Crystal record: In2Al3As5 (R-3m)

In2Al3As5 was built from In2Al3N5 (R-3m; itself made from AlN by substitution) by replacing N by As.

Method
Our DFT code relaxed the cell in r2SCAN, with our DFT code's soft PAW datasets, plane waves to 500 eV, Gaussian smearing of 0.1 eV. A copy was also relaxed with PBEsol (our DFT code) and the machine-learned potential MACE-MPA-0.

Computing times, on virtual CPUs of a shared Intel Xeon server
Method | k-points | One run
r2SCAN (our DFT code) | 10×10×10 | 2.8 min on 4 CPUs
r2SCAN (VASP) | 10×10×10 | not given
PBEsol (our DFT code) | 10×10×10 | 3.1 min on 2 CPUs
MGGAC (VASP) | 10×10×10 | not given
HSE06 (our DFT code) | 6×6×6 | 3 min on 8 CPUs
HISS (our DFT code) | 6×6×6 | 3 min on 8 CPUs
MACE-MPA-0 | n/a | under 1 s on 1 CPU
One run is the wall time to compute the 10-atom cell from scratch, at fixed geometry with those k-points, plus any analysis of its bands, orbitals and charges, which differs between methods.

The density of states is a broadened average over interpolated bands, and can be 20% or more from the value at the Fermi level itself.

Properties
Property | Method and value
Formation energy (eV/atom) | r2SCAN gives −0.211, PBEsol gives −0.157, MACE-MPA-0 gives −0.145
Volume per atom (Å³) | r2SCAN gives 20.12, PBEsol gives 19.89, MACE-MPA-0 gives 20.41
Bulk modulus (GPa) | MACE-MPA-0 gives 73
Density of states at E_F (states/eV per atom) | r2SCAN gives 0.44, PBEsol gives 0.47

It has no band gap in r2SCAN, and the states at the Fermi level are mainly As p.

Stability
At 0 K, MACE-MPA-0 finds no imaginary vibration in a supercell of 40 atoms.

Structure
The crystal is trigonal (R-3m). Its primitive cell in POSCAR format:
In2Al3As5
1.0
-3.8407 0 0
1.9203 -3.3261 0
1.9203 1.1087 15.7505
As Al In
5 3 2
Direct
0.2103 0.6051 0.8154
0.3936 0.1968 0.5905
0.6064 0.8032 0.4095
0.7897 0.3949 0.1846
0 0 0
0 0.5 0.5
0.3974 0.6987 0.0961
0.6026 0.3013 0.9039
0.8019 0.901 0.7029
0.1981 0.099 0.2971